Monoclinic W4S4Se3Te from first principles

This crystal was modelled from Mo4S4Se3Te (Pm; itself made from MoSe2 by substitution) by replacing Mo by W.

How was it computed?
We optimised the atoms and lattice with plane-wave r2SCAN+D3(BJ) in VASP, keeping the symmetry. We then ran G0W0@PBEsol (VASP) on the result.

Computing times, on virtual CPUs of a shared Intel Xeon server
Method | k-points | One run
r2SCAN+D3(BJ) (VASP) | 5×8×2 | not given
r2SCAN+D3(BJ) (GPAW) | 5×8×2 | 3.8 min on 8 CPUs
rSCAN (VASP) | 5×8×2 | not given
HSE06@PBE (GPAW) | 3×4×1 | 1.8 min on 2 CPUs
G0W0@PBEsol (VASP) | 2×4×1 | not given
One run is the wall time to compute the 12-atom cell from scratch, at fixed geometry with those k-points, plus any analysis of its bands, orbitals and charges, which differs between methods.

The G0W0@PBEsol k-mesh misses a band edge, which was reached by a step of 0.12 eV along the r2SCAN+D3(BJ) bands. Spin-orbit coupling is left out of the properties listed below, though the crystal holds Te and W. The formation energy's elemental references include the S8 molecule.

Where are the atoms?
The crystal is monoclinic (Pm). Its primitive cell in extended XYZ format, in Å:
12
Lattice="5.6314 0 -0.0187 0 3.2591 0 -0.0433 0 12.9627" pbc="T T T"
S 1.805 1.63 11.25
S 1.806 1.63 8.175
S 4.636 0 11.203
S 3.78 1.63 4.834
Se 0.979 0 5.041
Se 0.956 0 1.674
Se 4.614 0 8.001
W 0.888 0 9.705
W 1.904 1.63 3.343
W 3.668 1.63 9.701
W 4.718 0 3.34
Te 3.776 1.63 1.397

What does the calculation predict?
Method | Band gap (eV) | Formation energy (eV/atom) | Volume per atom (Å³) | Harmonic-mean electron mass (m_e)
r2SCAN+D3(BJ) | 0.85 | −0.708 | 19.83 | 0.438
G0W0@PBEsol | 1.22 | n/a | n/a | n/a

In r2SCAN+D3(BJ) the gap is indirect; the valence edge is mainly W d; the conduction edge is mainly W d. The tight-binding model GFN1-xTB disagrees on the harmonic-mean electron mass, giving 0.599 m_e. The machine-learned potential PET-OMAD-S+D3(BJ) disagrees on the volume per atom, giving 18.20 Å³.

What is known of its stability?
At 0 K, the machine-learned potential PET-OMAD-S+D3(BJ) finds no imaginary vibration in a supercell of 24 atoms.